Relaxed structures: VCu2Ge

A uniaxial stress strained VCu2Ge along [110]. Positive strain is tensile. Indices refer to the conventional cell of the ordered crystal (I4/mmm). The atoms and the rest of the lattice relaxed, so that the only stress is the imposed one.

VCu2Ge (I4/mmm), relaxed in r2SCAN (VASP):
{"group": "I4/mmm", "cell": {"a": 3.585, "c": 8.047}, "sites": [["Cu", "4d", 0, 0.5, 0.25], ["Ge", "2b", 0, 0, 0.5], ["V", "2a", 0, 0, 0]]}

VCu2Ge (I4/mmm), relaxed in LDA (GPAW):
{"group": "I4/mmm", "cell": {"a": 3.547, "c": 7.873}, "sites": [["Cu", "4d", 0, 0.5, 0.25], ["Ge", "2b", 0, 0, 0.5], ["V", "2a", 0, 0, 0]]}

VCu2Ge (I4/mmm), -2% uniaxial strain along [110], relaxed in r2SCAN (VASP):
{"group": "Fmmm", "cell": {"a": 4.969, "b": 5.064, "c": 8.152}, "sites": [["Cu", "8f", 0.25, 0.25, 0.25], ["Ge", "4b", 0, 0, 0.5], ["V", "4a", 0, 0, 0]]}

VCu2Ge (I4/mmm), -2% uniaxial strain along [110], relaxed in PBEsol (VASP):
{"group": "Fmmm", "cell": {"a": 4.96, "b": 5.054, "c": 8.061}, "sites": [["Cu", "8f", 0.25, 0.25, 0.25], ["Ge", "4b", 0, 0, 0.5], ["V", "4a", 0, 0, 0]]}

VCu2Ge (I4/mmm), -1% uniaxial strain along [110], relaxed in r2SCAN (VASP):
{"group": "Fmmm", "cell": {"a": 5.02, "b": 5.067, "c": 8.101}, "sites": [["Cu", "8f", 0.25, 0.25, 0.25], ["Ge", "4b", 0, 0, 0.5], ["V", "4a", 0, 0, 0]]}

VCu2Ge (I4/mmm), -1% uniaxial strain along [110], relaxed in PBEsol (VASP):
{"group": "Fmmm", "cell": {"a": 5.011, "b": 5.058, "c": 8.01}, "sites": [["Cu", "8f", 0.25, 0.25, 0.25], ["Ge", "4b", 0, 0, 0.5], ["V", "4a", 0, 0, 0]]}

VCu2Ge (I4/mmm), +1% uniaxial strain along [110], relaxed in r2SCAN (VASP):
{"group": "Fmmm", "cell": {"a": 5.073, "b": 5.121, "c": 7.996}, "sites": [["Cu", "8f", 0.25, 0.25, 0.25], ["Ge", "4b", 0, 0, 0.5], ["V", "4a", 0, 0, 0]]}

VCu2Ge (I4/mmm), +1% uniaxial strain along [110], relaxed in PBEsol (VASP):
{"group": "Fmmm", "cell": {"a": 5.064, "b": 5.112, "c": 7.908}, "sites": [["Cu", "8f", 0.25, 0.25, 0.25], ["Ge", "4b", 0, 0, 0.5], ["V", "4a", 0, 0, 0]]}

VCu2Ge (I4/mmm), +2% uniaxial strain along [110], relaxed in r2SCAN (VASP):
{"group": "Fmmm", "cell": {"a": 5.075, "b": 5.172, "c": 7.944}, "sites": [["Cu", "8f", 0.25, 0.25, 0.25], ["Ge", "4b", 0, 0, 0.5], ["V", "4a", 0, 0, 0]]}

VCu2Ge (I4/mmm), +2% uniaxial strain along [110], relaxed in PBEsol (VASP):
{"group": "Fmmm", "cell": {"a": 5.067, "b": 5.162, "c": 7.859}, "sites": [["Cu", "8f", 0.25, 0.25, 0.25], ["Ge", "4b", 0, 0, 0.5], ["V", "4a", 0, 0, 0]]}

VCu2Ge (I4/mmm), +2% uniaxial strain along [110], relaxed in LDA (GPAW):
{"group": "Fmmm", "cell": {"a": 5.021, "b": 5.116, "c": 7.77}, "sites": [["Cu", "8f", 0.25, 0.25, 0.25], ["Ge", "4b", 0, 0, 0.5], ["V", "4a", 0, 0, 0]]}

VCu2Ge (I4/mmm), +2% uniaxial strain along [110], other dimensions held, relaxed in r2SCAN (VASP):
{"group": "Fmmm", "cell": {"a": 5.07, "b": 5.172, "c": 8.048}, "sites": [["Cu", "8f", 0.25, 0.25, 0.25], ["Ge", "4b", 0, 0, 0.5], ["V", "4a", 0, 0, 0]]}

VCu2Ge (I4/mmm), +2% uniaxial strain along [110], other dimensions held, relaxed in PBEsol (VASP):
{"group": "Fmmm", "cell": {"a": 5.061, "b": 5.162, "c": 7.96}, "sites": [["Cu", "8f", 0.25, 0.25, 0.25], ["Ge", "4b", 0, 0, 0.5], ["V", "4a", 0, 0, 0]]}
